Relaxed structures: CrCl2

In CrCl2, every Cr atom was replaced by Mn, Fe or Sn. Each began in the structure of CrCl2, and the atoms and the lattice relaxed within its symmetry.

CrCl2 (P21), spin-polarized, relaxed in rVV10:
{"group": "P2_1", "cell": {"a": 3.413, "b": 11.486, "c": 3.84, "beta": 115.11}, "sites": [["Cl", "2a", 0.2167, 0.374, 0.4345], ["Cl", "2a", 0.464, 0.6206, 0.946], ["Cr", "2a", 0.1596, 0.9972, 0.3097]]}

MnCl2 (Cmc21), spin-polarized, relaxed in rVV10:
{"group": "Cmc2_1", "cell": {"a": 3.693, "b": 6.384, "c": 11.512}, "sites": [["Cl", "4a", 0, 0.0015, 0.619], ["Cl", "4a", 0, 0.3325, 0.3755], ["Mn", "4a", 0, 0.3332, 0.9973]]}

FeCl2 (P21), spin-polarized, not the ground state, relaxed in rVV10:
{"group": "P2_1", "cell": {"a": 3.524, "b": 11.502, "c": 6.28, "beta": 90.01}, "sites": [["Cl", "2a", 0.008, 0.6178, 0.4912], ["Cl", "2a", 0.0102, 0.8768, 0.1649], ["Cl", "2a", 0.4895, 0.6178, 0.9913], ["Cl", "2a", 0.4922, 0.8768, 0.665], ["Fe", "2a", 0.0013, 0.9972, 0.8371], ["Fe", "2a", 0.4988, 0.4972, 0.663]]}

SnCl2 (P63mc), unstable to distortion according to a learned potential, relaxed in rVV10:
{"group": "P6_3mc", "cell": {"a": 4.333, "c": 10.956}, "sites": [["Cl", "2a", 0, 0, 0.3692], ["Cl", "2b", "1/3", "2/3", 0.637], ["Sn", "2b", "1/3", "2/3", 0.002]]}

SnCl2 (started in P63mc), unstable to distortion according to a learned potential, relaxed in r2SCAN+rVV10:
{"group": "Cmc2_1", "cell": {"a": 4.28, "b": 7.413, "c": 11.064}, "sites": [["Cl", "4a", 0, 0.1666, 0.6337], ["Cl", "4a", 0, 0.5, 0.3724], ["Sn", "4a", 0, 0.1669, 0.0021]]}

MnCl2 (P21), held on the lattice of CrCl2, spin-polarized, relaxed in rVV10:
{"group": "P2_1", "cell": {"a": 3.413, "b": 11.488, "c": 3.84, "beta": 115.12}, "sites": [["Cl", "2a", 0.1763, 0.8752, 0.3649], ["Cl", "2a", 0.4933, 0.6193, 0.9653], ["Mn", "2a", 0.1587, 0.4973, 0.301]]}

MnCl2 (P21), held on the lattice of CrCl2, spin-polarized, relaxed in r2SCAN+rVV10:
{"group": "P2_1", "cell": {"a": 3.415, "b": 11.581, "c": 3.79, "beta": 116.05}, "sites": [["Cl", "2a", 0.1734, 0.3772, 0.3566], ["Cl", "2a", 0.4914, 0.1174, 0.9652], ["Mn", "2a", 0.1588, 0.9972, 0.3039]]}
